Relaxed structures: In7GaP6Sb2

One point defect at a time was put into In7GaP6Sb2: P vacancy (site 4 of 4); In vacancy (site 2 of 5). The perfect cell has 32 atoms. Its lattice was held, and the atoms relaxed.

In7GaP6Sb2 (Cm), relaxed in r2SCAN:
{"group": "Cm", "cell": {"a": 8.514, "b": 8.494, "c": 11.991, "beta": 90.23}, "sites": [["Ga", "2a", 0.483, 0, 0.0066], ["In", "2a", 0.0158, 0, 0.0049], ["In", "2a", 0.0161, 0.5, 0.5057], ["In", "2a", 0.4837, 0.5, 0.5063], ["In", "4b", 0.2491, 0.2662, 0.2389], ["In", "4b", 0.2527, 0.234, 0.7487], ["P", "2a", 0.2507, 0.5, 0.3727], ["P", "2a", 0.262, 0, 0.8832], ["P", "4b", 0.0016, 0.2489, 0.6276], ["P", "4b", 0.4981, 0.2382, 0.1176], ["Sb", "2a", 0.2378, 0.5, 0.8824], ["Sb", "2a", 0.2478, 0, 0.3727]]}

In7GaP6Sb2 (Cm), relaxed in PBEsol:
{"group": "Cm", "cell": {"a": 8.473, "b": 8.453, "c": 11.927, "beta": 90.23}, "sites": [["Ga", "2a", 0.4825, 0, 0.0069], ["In", "2a", 0.0159, 0, 0.0049], ["In", "2a", 0.0163, 0.5, 0.5059], ["In", "2a", 0.4836, 0.5, 0.5064], ["In", "4b", 0.2491, 0.2665, 0.2388], ["In", "4b", 0.2529, 0.2339, 0.7485], ["P", "2a", 0.2507, 0.5, 0.3728], ["P", "2a", 0.2617, 0, 0.883], ["P", "4b", 0.0018, 0.2489, 0.6276], ["P", "4b", 0.4981, 0.2385, 0.1176], ["Sb", "2a", 0.2375, 0.5, 0.8825], ["Sb", "2a", 0.2479, 0, 0.3727]]}

A neutral P vacancy (site 4 of 4) in In7GaP6Sb2 (Cm), 32-atom cell, relaxed in r2SCAN:
31
Lattice="0 8.4943 0 -8.514 0 0.017 4.233 4.2472 11.9825" pbc="T T T"
Ga -4.336 8.494 0.045
Ga -8.331 4.247 0.395
P -4.249 2.03 1.342
P -4.249 6.464 1.342
P -0.02 2.17 1.455
P -0.02 6.325 1.455
In -2.192 2.006 2.88
In -6.331 2.237 2.873
In -6.331 6.258 2.873
In -2.192 6.488 2.88
P -2.165 8.494 4.444
P -6.401 4.247 4.466
Sb -2.209 4.247 4.519
Sb -6.414 8.494 4.517
In -4.476 4.247 6.15
In 0.112 4.247 6.071
In -4.118 8.494 6.095
In -0.21 8.494 6.052
P -0.069 6.391 7.515
P -0.069 10.598 7.515
P -4.319 6.389 7.579
P -4.319 10.599 7.579
In -2.176 6.229 8.988
In 2.035 6.887 8.98
In 2.035 10.101 8.98
In -2.176 10.76 8.988
Sb 1.98 4.247 10.386
P -2.044 4.247 10.601
Sb -2.177 8.494 10.615
In 0.421 8.494 11.892
In -4.206 4.247 11.955

A neutral P vacancy (site 4 of 4) in In7GaP6Sb2 (Cm), 32-atom cell, relaxed in PBEsol:
31
Lattice="0 8.4529 0 -8.4725 0 0.0168 4.2126 4.2264 11.9183" pbc="T T T"
Ga -4.314 8.453 0.043
Ga -8.329 4.226 0.369
P -4.221 2.033 1.318
P -4.221 6.419 1.318
P -0.028 2.153 1.447
P -0.028 6.3 1.447
In -6.298 2.235 2.84
In -6.298 6.217 2.84
In -2.186 1.995 2.868
In -2.186 6.458 2.868
P -6.369 4.226 4.44
P -2.159 8.453 4.426
Sb -2.202 4.226 4.509
Sb -6.38 8.453 4.476
In 0.119 4.226 6.044
In -0.204 8.453 6.016
In -4.464 4.226 6.133
In -4.103 8.453 6.068
P -0.066 6.362 7.479
P -0.066 10.544 7.479
P -4.308 6.364 7.553
P -4.308 10.542 7.553
In -2.166 6.206 8.946
In 2.018 6.863 8.947
In 2.018 10.043 8.947
In -2.166 10.7 8.946
Sb 1.968 4.226 10.316
P -2.037 4.226 10.543
Sb -2.138 8.453 10.579
In 0.483 8.453 11.805
In -4.191 4.226 11.89

A neutral In vacancy (site 2 of 5) in In7GaP6Sb2 (Cm), 32-atom cell, relaxed in r2SCAN:
31
Lattice="0 8.4943 0 -8.514 0 0.017 4.233 4.2472 11.9825" pbc="T T T"
In -8.324 8.412 0.111
In -4.221 4.336 0.215
Ga -0.069 4.305 0.199
Ga -4.469 8.432 0.152
P -4.361 2.026 1.499
P 0.059 2.202 1.475
P 0.09 6.309 1.604
P -4.436 6.541 1.64
In -2.157 6.511 2.85
In -2.142 1.963 2.949
Sb -6.426 1.984 3.145
In -6.453 6.658 3.492
P -6.382 4.198 4.474
Sb -2.152 4.249 4.529
P -2.113 8.438 4.5
In -4.362 8.248 5.827
In 0.134 8.196 5.766
In -4.423 4.079 6.149
In 0.155 4.062 6.127
P 0.097 10.328 7.42
P 0.065 6.257 7.524
P -4.317 10.385 7.469
P -4.31 6.249 7.552
In -2.115 6.146 8.945
In -2.097 10.561 8.851
In 2.139 10.394 9.027
In 2.134 6.463 9.088
P -2.037 4.112 10.531
Sb -2.254 8.403 10.592
Sb 1.993 4.184 10.679
P 2.192 8.472 10.772

A neutral In vacancy (site 2 of 5) in In7GaP6Sb2 (Cm), 32-atom cell, relaxed in PBEsol:
31
Lattice="0 8.4529 0 -8.4725 0 0.0168 4.2126 4.2264 11.9183" pbc="T T T"
In -8.277 8.373 0.109
In -4.205 4.305 0.222
Ga -0.068 4.279 0.21
Ga -4.454 8.393 0.151
P -4.344 2.006 1.498
P 0.061 2.178 1.475
P 0.097 6.282 1.602
P -4.417 6.505 1.634
In -2.146 6.487 2.835
In -2.132 1.948 2.929
Sb -6.395 1.942 3.159
In -6.417 6.629 3.465
P -6.351 4.182 4.449
Sb -2.142 4.231 4.505
P -2.104 8.4 4.485
In 0.15 8.174 5.724
In -4.361 8.221 5.78
In 0.16 4.048 6.095
In -4.408 4.062 6.119
P -4.298 10.33 7.425
P 0.101 10.278 7.378
P -4.293 6.231 7.501
P 0.071 6.239 7.474
In -2.085 10.506 8.797
In -2.103 6.117 8.88
In 2.126 6.439 9.038
In 2.13 10.34 8.983
P -2.028 4.09 10.459
Sb -2.247 8.355 10.534
Sb 1.983 4.166 10.624
P 2.179 8.429 10.725
